Relaxed structures: Cs2SrMgBr6

In Cs2SrMgBr6, every Mg atom was replaced by Ca, Mn or Zn. Each began in the structure of Cs2SrMgBr6, and the atoms and the lattice relaxed within its symmetry.

Cs2SrMgBr6 (Fm-3m), relaxed in AM05+U (VASP):
{"group": "Fm-3m", "cell": {"a": 11.331}, "sites": [["Br", "24e", 0, 0, 0.2638], ["Cs", "8c", 0.25, 0.25, 0.25], ["Mg", "4b", 0, 0, 0.5], ["Sr", "4a", 0, 0, 0]]}

Cs2SrMgBr6 (Fm-3m), relaxed in r2SCAN+rVV10 (our DFT code):
{"group": "Fm-3m", "cell": {"a": 11.214}, "sites": [["Br", "24e", 0, 0, 0.2637], ["Cs", "8c", 0.25, 0.25, 0.25], ["Mg", "4b", 0, 0, 0.5], ["Sr", "4a", 0, 0, 0]]}

Cs2SrMgBr6 (Fm-3m), relaxed in MS0 (VASP):
{"group": "Fm-3m", "cell": {"a": 11.357}, "sites": [["Br", "24e", 0, 0, 0.2644], ["Cs", "8c", 0.25, 0.25, 0.25], ["Mg", "4b", 0, 0, 0.5], ["Sr", "4a", 0, 0, 0]]}

Cs2SrMgBr6 (Fm-3m), relaxed in CAM-B3LYP (VASP):
{"group": "Fm-3m", "cell": {"a": 11.385}, "sites": [["Br", "24e", 0, 0, 0.2645], ["Cs", "8c", 0.25, 0.25, 0.25], ["Mg", "4b", 0, 0, 0.5], ["Sr", "4a", 0, 0, 0]]}

Cs2SrCaBr6 (Fm-3m), unstable to distortion according to a learned potential, relaxed in r2SCAN+rVV10 (our DFT code):
{"group": "Fm-3m", "cell": {"a": 11.562}, "sites": [["Br", "24e", 0, 0, 0.2555], ["Ca", "4b", 0, 0, 0.5], ["Cs", "8c", 0.25, 0.25, 0.25], ["Sr", "4a", 0, 0, 0]]}

Cs2SrCaBr6 (Fm-3m), unstable to distortion according to a learned potential, relaxed in MS0 (VASP):
{"group": "Fm-3m", "cell": {"a": 11.739}, "sites": [["Br", "24e", 0, 0, 0.2554], ["Ca", "4b", 0, 0, 0.5], ["Cs", "8c", 0.25, 0.25, 0.25], ["Sr", "4a", 0, 0, 0]]}

Cs2SrMnBr6 (Fm-3m), spin-polarized, relaxed in PBEsol (our DFT code):
{"group": "Fm-3m", "cell": {"a": 11.167}, "sites": [["Br", "24e", 0, 0, 0.2642], ["Cs", "8c", 0.25, 0.25, 0.25], ["Mn", "4b", 0, 0, 0.5], ["Sr", "4a", 0, 0, 0]]}

Cs2SrMnBr6 (Fm-3m), spin-polarized, relaxed in r2SCAN (our DFT code):
{"group": "Fm-3m", "cell": {"a": 11.331}, "sites": [["Br", "24e", 0, 0, 0.2636], ["Cs", "8c", 0.25, 0.25, 0.25], ["Mn", "4b", 0, 0, 0.5], ["Sr", "4a", 0, 0, 0]]}

Cs2SrMnBr6 (Fm-3m), spin-polarized, relaxed in r2SCAN+rVV10 (our DFT code):
{"group": "Fm-3m", "cell": {"a": 11.229}, "sites": [["Br", "24e", 0, 0, 0.2634], ["Cs", "8c", 0.25, 0.25, 0.25], ["Mn", "4b", 0, 0, 0.5], ["Sr", "4a", 0, 0, 0]]}

Cs2SrMnBr6 (Fm-3m), spin-polarized, relaxed in MS0 (VASP):
{"group": "Fm-3m", "cell": {"a": 11.383}, "sites": [["Br", "24e", 0, 0, 0.2639], ["Cs", "8c", 0.25, 0.25, 0.25], ["Mn", "4b", 0, 0, 0.5], ["Sr", "4a", 0, 0, 0]]}

Cs2SrZnBr6 (Fm-3m), relaxed in PBEsol (our DFT code):
{"group": "Fm-3m", "cell": {"a": 11.086}, "sites": [["Br", "24e", 0, 0, 0.2661], ["Cs", "8c", 0.25, 0.25, 0.25], ["Sr", "4a", 0, 0, 0], ["Zn", "4b", 0, 0, 0.5]]}

Cs2SrZnBr6 (Fm-3m), relaxed in r2SCAN (our DFT code):
{"group": "Fm-3m", "cell": {"a": 11.223}, "sites": [["Br", "24e", 0, 0, 0.2663], ["Cs", "8c", 0.25, 0.25, 0.25], ["Sr", "4a", 0, 0, 0], ["Zn", "4b", 0, 0, 0.5]]}

Cs2SrZnBr6 (Fm-3m), relaxed in AM05+U (VASP):
{"group": "Fm-3m", "cell": {"a": 11.16}, "sites": [["Br", "24e", 0, 0, 0.2682], ["Cs", "8c", 0.25, 0.25, 0.25], ["Sr", "4a", 0, 0, 0], ["Zn", "4b", 0, 0, 0.5]]}

Cs2SrZnBr6 (Fm-3m), relaxed in r2SCAN+rVV10 (our DFT code):
{"group": "Fm-3m", "cell": {"a": 11.124}, "sites": [["Br", "24e", 0, 0, 0.2661], ["Cs", "8c", 0.25, 0.25, 0.25], ["Sr", "4a", 0, 0, 0], ["Zn", "4b", 0, 0, 0.5]]}

Cs2SrZnBr6 (Fm-3m), relaxed in MS0 (VASP):
{"group": "Fm-3m", "cell": {"a": 11.28}, "sites": [["Br", "24e", 0, 0, 0.2664], ["Cs", "8c", 0.25, 0.25, 0.25], ["Sr", "4a", 0, 0, 0], ["Zn", "4b", 0, 0, 0.5]]}

Cs2SrZnBr6 (Fm-3m), relaxed in CAM-B3LYP (VASP):
{"group": "Fm-3m", "cell": {"a": 11.314}, "sites": [["Br", "24e", 0, 0, 0.2662], ["Cs", "8c", 0.25, 0.25, 0.25], ["Sr", "4a", 0, 0, 0], ["Zn", "4b", 0, 0, 0.5]]}
